Trigonal Au2Al2SeTe3 from first principles

This crystal was derived from In2Ga2SeTe3 (P3m1; itself made from GaTe by substitution) by replacing Ga by Al, then replacing In by Au.

How was it computed?
Our DFT code relaxed the cell in rVV10, with our DFT code's soft PAW datasets, plane waves to 420 eV, Gaussian smearing of 0.1 eV. A copy was also relaxed with r2SCAN+rVV10 (VASP).

Computing times, on virtual CPUs of a shared AMD EPYC server
Method | k-points | One run
rVV10 (our DFT code) | 10×10×2 | 57 s on 1 CPU
rMS-RPBEl (VASP) | 10×10×2 | not given
r2SCAN+rVV10 (VASP) | 10×10×2 | not given
HSE06 (our DFT code) | 6×6×1 | 80 s on 2 CPUs
One run is the wall time to compute the 8-atom cell from scratch, at fixed geometry with those k-points, plus any analysis of its bands, orbitals and charges, which differs between methods.

A machine-learned potential finds that this structure, once disturbed, distorts and gains at least 156 meV per atom. The density of states is a broadened average over interpolated bands, and can be 20% or more from the value at the Fermi level itself. The geometry comes from the rVV10 functional, which tends to make lattice constants too large, by up to about 3%. A review of the runs doubts the highest phonon at Γ, density of states and formation energy from r2SCAN+rVV10 (VASP), as this method may have relaxed the cell to another structure than the given one.

Where are the atoms?
The crystal is trigonal (P3m1). Its primitive cell in POSCAR format:
Au2Al2SeTe3
1.0
3.9916 0 0
-1.9958 3.4568 0
0 0 16.4148
Al Se Au Te
2 1 2 3
Direct
0.3333 0.6667 0.1754
0.6667 0.3333 0.8286
0.3333 0.6667 0.8948
0.6667 0.3333 0.6799
0.3333 0.6667 0.3242
0.6667 0.3333 0.4306
0.6667 0.3333 0.0932
0.3333 0.6667 0.5733

What is known of its stability?
At 0 K, rVV10 finds a vibration that is very soft or unstable, though r2SCAN+rVV10 finds no imaginary vibration at the zone centre.

What does the calculation predict?
Property | rVV10 | r2SCAN+rVV10
Formation energy (eV/atom) | −0.145 | −0.173
Volume per atom (Å³) | 28.31 | 28.38
Density of states at E_F (states/eV per atom) | 0.76 | 0.35
Highest phonon at Γ (cm⁻¹) | 378 | 387

It has no band gap in rVV10.